Computed properties of AlInGa2PSb3 (P1)

This crystal was built from In2Ga2PSb3 (Amm2; itself made from InSb by substitution) by replacing 50% of the In by Al in an ordered pattern, then rearranging the Al and In atoms into a pattern of space group P1.

How was it computed?
We optimised the atoms and lattice with plane-wave PBEsol in VASP. For comparison we relaxed it with the machine-learned potential PET-MAD-S 1.6.

Computing times, on virtual CPUs of a shared AMD EPYC server
Method | k-points | One run
PBEsol (VASP) | 3×3×2 | 4 min on 6 CPUs
r2SCAN (VASP) | 3×3×2 | 4 min on 16 CPUs
PBE0 (VASP) | 2×2×1 | 15 min on 8 CPUs
PET-MAD-S 1.6 | n/a | under 1 s on 1 CPU
One run is the wall time to compute the 24-atom cell from scratch, at fixed geometry with those k-points, plus any analysis of its bands, orbitals and charges, which differs between methods.

The formation energy's elemental references include orthorhombic P.

What does the calculation predict?
Property | PBEsol | PET-MAD-S 1.6
Formation energy (eV/atom) | −0.112 | −0.246
Volume per atom (Å³) | 27.86 | 28.15
Bulk modulus (GPa) | n/a | 51

It has no band gap in PBEsol.

What is known of its stability?
At 0 K, PET-MAD-S 1.6 finds no imaginary vibration at the zone centre.

Where are the atoms?
The crystal is triclinic (P1). Its primitive cell in POSCAR format:
AlInGa2PSb3
1.0
4.2699 4.305 -6.066
-4.2733 4.2871 6.0982
8.5321 -4.3101 6.0569
P Ga Al In Sb
3 6 3 3 9
Direct
0.2771 0.6049 0.9134
0.6092 0.6032 0.2466
0.9594 0.6204 0.5802
0.993 0.9952 0.0009
0.3203 0.9888 0.3348
0.6577 0.993 0.6679
0.4818 0.4994 0.0084
0.8245 0.5086 0.342
0.1542 0.5049 0.675
0.0132 0.5025 0.9945
0.3465 0.5053 0.3284
0.1406 0.9635 0.6607
0.6755 0.503 0.6646
0.4766 0.9712 0.9979
0.8129 0.9696 0.3292
0.2733 0.1197 0.9116
0.6151 0.1308 0.2611
0.9543 0.1225 0.5934
0.7874 0.6244 0.9301
0.1166 0.6169 0.248
0.4419 0.6234 0.5811
0.4409 0.1073 0.5835
0.7908 0.1243 0.9168
0.1284 0.1274 0.2496